Relaxed structures: Sn3SiO8

In Sn3SiO8, every Sn atom was replaced by Ti, Ge or Pb. Each began in the structure of Sn3SiO8, and the atoms and the lattice relaxed within its symmetry.

Ti3SiO8 (Cmmm), relaxed in PBE (VASP):
{"group": "Cmmm", "cell": {"a": 6.408, "b": 6.428, "c": 5.823}, "sites": [["O", "4i", 0, 0.1948, 0], ["O", "4j", 0, 0.2085, 0.5], ["O", "8o", 0.1874, 0.5, 0.2701], ["Si", "2c", 0, 0.5, 0.5], ["Ti", "2b", 0, 0.5, 0], ["Ti", "4k", 0, 0, 0.2557]]}

Pb3SiO8 (Cmmm), relaxed in PBE (VASP):
{"group": "Cmmm", "cell": {"a": 6.859, "b": 6.868, "c": 6.545}, "sites": [["O", "4i", 0, 0.1903, 0], ["O", "4j", 0, 0.2279, 0.5], ["O", "8o", 0.1769, 0.5, 0.2897], ["Pb", "2b", 0, 0.5, 0], ["Pb", "4k", 0, 0, 0.2657], ["Si", "2c", 0, 0.5, 0.5]]}

Ge3SiO8 (Cmmm), held on the lattice of Sn3SiO8, relaxed in PBE (VASP):
{"group": "Cmmm", "cell": {"a": 6.607, "b": 6.622, "c": 6.23}, "sites": [["Ge", "2b", 0, 0.5, 0], ["Ge", "4k", 0, 0, 0.2564], ["O", "4g", 0.1883, 0, 0], ["O", "4h", 0.1959, 0, 0.5], ["O", "8n", 0, 0.3177, 0.2653], ["Si", "2c", 0, 0.5, 0.5]]}
